Computed properties of Hf3MoSSe5Te2 (Pm)

Hf3MoSSe5Te2 was modelled from Mo4SSe5Te2 (Pm; itself made from Mo2Se3Te by substitution) by replacing 75% of the Mo by Hf in an ordered pattern.

Method
Our DFT code relaxed the cell in r2SCAN+rVV10, with our DFT code's soft PAW datasets, plane waves to 500 eV, Gaussian smearing of 0.1 eV. A copy was also relaxed with rVV10 (our DFT code).

Computing times, on virtual CPUs of a shared AMD EPYC server
Method | k-points | One run
r2SCAN+rVV10 (our DFT code) | 6×10×3 | 3.9 min on 2 CPUs
r2SCAN+rVV10 (VASP) | 6×10×3 | not given
rVV10 (our DFT code) | 6×10×3 | 3.3 min on 2 CPUs
HSE06 (our DFT code) | 3×5×2 | 2.2 min on 2 CPUs
HISS (our DFT code) | 3×5×2 | 2.6 min on 2 CPUs
One run is the wall time to compute the 12-atom cell from scratch, at fixed geometry with those k-points, plus any analysis of its bands, orbitals and charges, which differs between methods.

The formation energy's elemental references include the S8 molecule. The density of states is a broadened average over interpolated bands, and can be 20% or more from the value at the Fermi level itself.

Properties
Formation energy (eV/atom): r2SCAN+rVV10 gives −1.065, rVV10 gives −0.869
Volume per atom (Å³): r2SCAN+rVV10 gives 24.81, rVV10 gives 25.41
Density of states within 0.4 eV of E_F (states/eV per atom): r2SCAN+rVV10 gives 0.39, rVV10 gives 0.48

It has no band gap in r2SCAN+rVV10, and the states at the Fermi level are mainly Mo d and Hf d.

Stability
Its r2SCAN+rVV10 energy of mixing from Mo4SSe5Te2 and Hf4SSe5Te2 in the Pm structure is +35 meV/atom.

Structure
Monoclinic, Pm (No. 6), with a = 6.253 Å, b = 3.607 Å, c = 13.201 Å, β = 90.0°
S 1b (0.492, 1/2, 0.6193)
Se 1b (0.167, 1/2, 0.1309), 1b (0.167, 1/2, 0.3847), 1a (0.012, 0, 0.6189), 1a (0.667, 0, 0.1315), 1a (0.669, 0, 0.3853)
Hf 1a (0.001, 0, 0.2570), 1b (0.500, 1/2, 0.2598), 1a (0.643, 0, 0.7265)
Mo 1b (0.179, 1/2, 0.7340)
Te 1a (0.010, 0, 0.8700), 1b (0.492, 1/2, 0.8820)